Orthorhombic NaSrMnO3 from first principles

The starting structure is that of KBaFeO3 (Cmce), with Fe replaced by Mn, K replaced by Na, and Ba replaced by Sr.

Method
VASP relaxed the atoms and the lattice in PBE+U, with PBE PAW potentials (O, Na_pv, Mn_pv, Sr_sv), a 520 eV cutoff, Gaussian smearing of 0.05 eV, U = 3.9 eV on Mn d and 5×5×2 k-points along the computed cell's own vectors. r2SCAN was run once at that geometry, with no U, from the same starting spins. The spins are collinear and spin–orbit coupling is left out, so no moment has an orbital part. An atom's moment is the part within a sphere round it, so the atoms' moments needn't add up to the cell's. In a test, such moments on V to Ni lay typically 0.2 to 0.4 μB from measured ordered moments. In a test, a search of spin orders like the one below ended with antiparallel spins for three in four known antiferromagnets, and with parallel ones for seven in eight ferromagnets.

Computing times, on virtual CPUs of a shared server
Method | k-points | Work | Runs | Total CPU time
PBE+U (VASP) | 5×5×2 | 1 cell of 24 atoms, relaxed | 8 | 6.4 h
r2SCAN (VASP) | 5×5×2 | 1 cell of 24 atoms, fixed geometry | 1 | 2.2 h
A total includes any relaxation, mostly from another method's geometry, and further runs for band edges, spin states, other properties or references, whose cells and meshes can differ.

A machine-learned potential finds that the relaxed structure, once disturbed, distorts and gains about 50 meV per atom or more. The PBE+U formation energy is against the pure elements, each relaxed by the same method but with no U on Mn. It includes the fitted corrections of Wang et al. (2021) that the Materials Project uses: −0.687 eV for each O and −1.668 eV for each Mn. In a test on known compounds, such values lay typically 0.05 eV per atom from measured enthalpies, and over 0.18 in one case of ten. It doesn't show whether the crystal is stable against other compounds.

Results
Property | Method and value
Net spin moment of the 24-atom cell | PBE+U gives 16.00 μB, r2SCAN gives 16.00 μB
Formation energy | PBE+U gives −2.205 eV/atom
Volume | PBE+U gives 15.66 Å³ per atom

In PBE+U the state given has parallel spins, and a gap at the computed k-points. Its spins started with sizes of 5 μB on Mn. The crystal was first relaxed from a start with parallel spins, and two other patterns of signs were then tried at that geometry. The first state is the one given. The nearest other had antiparallel spins that cancel, and lay within 1 meV per atom of Mn of it, above or below. So small a difference leaves the true order open. The relaxation kept the symmetry of the atoms and their starting spins. Any distortions of under 0.02 Å were then averaged out.

Structure
The crystal is orthorhombic (Cmce). Its 24-atom cell in fractional coordinates:
a, b, c = 6.272, 6.272, 11.991 Å; α, β, γ = 90°, 90°, 127.17°
O 0.438 0.062 0.25
O 0.062 0.438 0.75
O 0.562 0.938 0.75
O 0.938 0.562 0.25
O 0.9258 0.0742 0.3712
O 0.0742 0.9258 0.6288
O 0.5742 0.4258 0.8712
O 0.1611 0.8389 0.0358
O 0.6611 0.3389 0.4642
O 0.3389 0.6611 0.5358
O 0.8389 0.1611 0.9642
O 0.4258 0.5742 0.1288
Na 0.9681 0.0319 0.1395
Na 0.0319 0.9681 0.8605
Na 0.5319 0.4681 0.6395
Na 0.4681 0.5319 0.3605
Mn 0.7396 0.2604 0.8365
Mn 0.2396 0.7604 0.6635
Mn 0.2604 0.7396 0.1635
Mn 0.7604 0.2396 0.3365
Sr 0.1364 0.8636 0.4227
Sr 0.3636 0.6364 0.9227
Sr 0.6364 0.3636 0.0773
Sr 0.8636 0.1364 0.5773

Spin moments in μB, in the same order of atoms:
PBE+U: −0.05 −0.05 −0.05 −0.05 0.00 0.00 0.00 −0.05 −0.05 −0.05 −0.05 0.00 0.00 0.00 0.00 0.00 3.89 3.89 3.89 3.89 0.01 0.01 0.01 0.01
r2SCAN: 0.03 0.03 0.03 0.03 0.06 0.06 0.06 0.03 0.03 0.03 0.03 0.06 0.00 0.00 0.00 0.00 3.63 3.63 3.63 3.63 0.01 0.01 0.01 0.01